Relaxed structures: CdZn2S3

In CdZn2S3, every Cd atom was replaced by Mg or Hg. Each began in the structure of CdZn2S3, and the atoms and the lattice relaxed within its symmetry.

CdZn2S3 (R3m), relaxed in PBEsol (Quantum ESPRESSO):
{"group": "R3m", "cell": {"a": 3.88, "c": 28.919}, "sites": [["Cd", "3a", 0, 0, 0.0018], ["S", "3a", 0, 0, 0.0885], ["S", "3a", 0, 0, 0.2989], ["S", "3a", 0, 0, 0.5276], ["Zn", "3a", 0, 0, 0.2192], ["Zn", "3a", 0, 0, 0.4473]]}

CdZn2S3 (R3m), relaxed in AM05+U (VASP):
{"group": "R3m", "cell": {"a": 3.877, "c": 28.851}, "sites": [["Cd", "3a", 0, 0, 0.9982], ["S", "3a", 0, 0, 0.4724], ["S", "3a", 0, 0, 0.7015], ["S", "3a", 0, 0, 0.911], ["Zn", "3a", 0, 0, 0.5525], ["Zn", "3a", 0, 0, 0.7811]]}

MgZn2S3 (R3m), relaxed in PBEsol (Quantum ESPRESSO):
{"group": "R3m", "cell": {"a": 3.845, "c": 28.459}, "sites": [["Mg", "3a", 0, 0, 0.9998], ["S", "3a", 0, 0, 0.4721], ["S", "3a", 0, 0, 0.698], ["S", "3a", 0, 0, 0.9137], ["Zn", "3a", 0, 0, 0.5537], ["Zn", "3a", 0, 0, 0.7794]]}

HgZn2S3 (R3m), relaxed in PBEsol (Quantum ESPRESSO):
{"group": "R3m", "cell": {"a": 3.885, "c": 29.047}, "sites": [["Hg", "3a", 0, 0, 0.997], ["S", "3a", 0, 0, 0.4728], ["S", "3a", 0, 0, 0.702], ["S", "3a", 0, 0, 0.911], ["Zn", "3a", 0, 0, 0.5527], ["Zn", "3a", 0, 0, 0.7812]]}

HgZn2S3 (R3m), relaxed in AM05+U (VASP):
{"group": "R3m", "cell": {"a": 3.884, "c": 28.956}, "sites": [["Hg", "3a", 0, 0, 0.9971], ["S", "3a", 0, 0, 0.4727], ["S", "3a", 0, 0, 0.7025], ["S", "3a", 0, 0, 0.9105], ["Zn", "3a", 0, 0, 0.5524], ["Zn", "3a", 0, 0, 0.7815]]}

MgZn2S3 (R3m), held on the lattice of CdZn2S3, relaxed in PBEsol (Quantum ESPRESSO):
{"group": "R3m", "cell": {"a": 3.88, "c": 28.919}, "sites": [["Mg", "3a", 0, 0, 0.9998], ["S", "3a", 0, 0, 0.4722], ["S", "3a", 0, 0, 0.6981], ["S", "3a", 0, 0, 0.9137], ["Zn", "3a", 0, 0, 0.5535], ["Zn", "3a", 0, 0, 0.7793]]}

MgZn2S3 (R3m), held on the lattice of CdZn2S3, relaxed in r2SCAN (VASP):
{"group": "R3m", "cell": {"a": 3.909, "c": 29.144}, "sites": [["Mg", "3a", 0, 0, 0], ["S", "3a", 0, 0, 0.4722], ["S", "3a", 0, 0, 0.6976], ["S", "3a", 0, 0, 0.9142], ["Zn", "3a", 0, 0, 0.5536], ["Zn", "3a", 0, 0, 0.779]]}
